Relaxed structures: BaSrIn2O5

In BaSrIn2O5, one Ba atom in 4 was replaced by Y, La or Pb. All runs used one cell of 36 atoms, in which the atoms and the lattice relaxed.

Y substituting for Ba in BaSrIn2O5 (Cc), 1 in 4, relaxed in PBE:
36
Lattice="-2.0243 -6.1295 5.6093 -2.0177 6.1398 5.623 -6.7272 3.0576 -5.5446" pbc="T T T"
O -7.756 3.957 -2.04
In -8.072 1.967 -1.351
O -6.264 0.992 -1.131
Sr -6.064 4.819 -0.456
In -4.272 1.489 -0.158
O -2.132 1.991 0.45
O -8.845 2.395 0.61
Y -2.822 -1.659 0.782
O -0.562 -0.897 0.757
O -5.085 3.08 1.102
O -4.573 0.039 1.449
O -7.391 -1.07 1.453
In -0.528 1.147 1.454
In -9.256 4.283 1.551
Sr -6.919 1.439 1.937
O -7.37 5.057 1.916
Sr -7.113 7.463 2.065
In -5.568 -1.525 2.615
In -5.293 4.548 2.77
O -2.934 -1.778 3.053
O -3.112 4.117 3.186
Ba -3.599 -4.387 3.313
Ba -3.629 1.58 3.421
O -9.924 3.754 3.528
O -6.024 -3.243 3.795
O -6.181 2.875 3.832
O -5.895 -0.153 4.23
O -5.498 5.732 4.566
Sr -7.993 4.693 4.832
O -8.631 1.122 5.092
In -6.464 1.555 5.478
Ba -4.63 -1.614 6.186
O -4.173 2.206 6.175
O -6.806 3.316 6.684
O -6.731 0.147 7.126
In -3.704 -1.155 10.006

La substituting for Ba in BaSrIn2O5 (Cc), 1 in 4, relaxed in PBE:
36
Lattice="-2.0352 -6.1709 5.6164 -2.041 6.1649 5.6077 -6.703 3.091 -5.5159" pbc="T T T"
In -7.198 4.229 -4.033
O -7.792 3.905 -2.01
O -4.086 3.173 -1.521
In -8.155 1.937 -1.288
O -6.303 1.025 -1.181
Sr -6.044 -1.372 -0.613
Sr -6.009 4.781 -0.543
In -4.359 1.538 -0.102
O -2.181 1.949 0.576
O -8.872 2.348 0.7
O -4.539 -0.15 1.266
O -5.196 2.932 1.317
O -7.378 -1.02 1.6
In -9.227 4.283 1.569
O -7.36 5.147 1.713
Sr -7.099 1.393 2.227
Sr -7.05 7.548 2.22
In -5.432 -1.539 2.681
In -5.382 4.616 2.704
O -3.044 -1.876 3.078
Ba -3.628 -4.497 3.347
Ba -3.618 1.632 3.338
O -3.21 4.232 3.344
O -9.889 3.829 3.564
O -5.679 0.044 4.116
O -6.076 3.251 4.224
O -5.575 6.107 4.257
In -10.285 1.911 4.425
O -8.411 1.039 4.478
In -6.445 1.534 5.496
La -4.784 4.469 6.132
Ba -4.654 -1.646 6.193
O -4.206 2.084 6.194
O -2.372 5.285 6.321
O -7.146 3.023 6.877
O -6.705 -0.007 6.967

Pb substituting for Ba in BaSrIn2O5 (Cc), 1 in 4, relaxed in PBE:
36
Lattice="-2.0304 -6.1827 5.6257 -2.0473 6.1774 5.6138 -6.6695 3.1046 -5.5102" pbc="T T T"
In -7.174 4.205 -4.042
O -7.786 3.912 -2.023
O -4.077 3.14 -1.578
In -8.136 1.978 -1.239
O -6.328 1.044 -1.147
Sr -5.913 -1.352 -0.605
Sr -5.988 4.809 -0.535
In -4.323 1.548 -0.094
O -2.132 1.956 0.523
O -8.816 2.353 0.747
O -8.838 8.45 0.815
O -5.103 3.04 1.254
O -4.659 0.008 1.377
O -7.374 -1.031 1.625
In -9.195 4.256 1.621
O -7.362 5.14 1.687
Sr -7.009 1.394 2.214
Sr -7.009 7.52 2.253
In -5.448 -1.527 2.697
In -5.336 4.63 2.742
O -3.12 4.28 3.219
O -3.11 -1.89 3.263
Ba -3.634 1.677 3.367
O -9.833 3.868 3.614
O -6.134 3.114 4.038
O -5.701 -0.007 4.18
O -5.725 6.179 4.16
In -10.247 1.947 4.443
O -8.407 1.033 4.484
In -6.433 1.547 5.492
Ba -4.648 -1.644 6.169
O -4.212 1.948 6.216
Pb -4.799 4.385 6.376
O -7.009 3.131 6.843
O -6.753 0.05 6.996
Ba -5.673 1.648 8.982
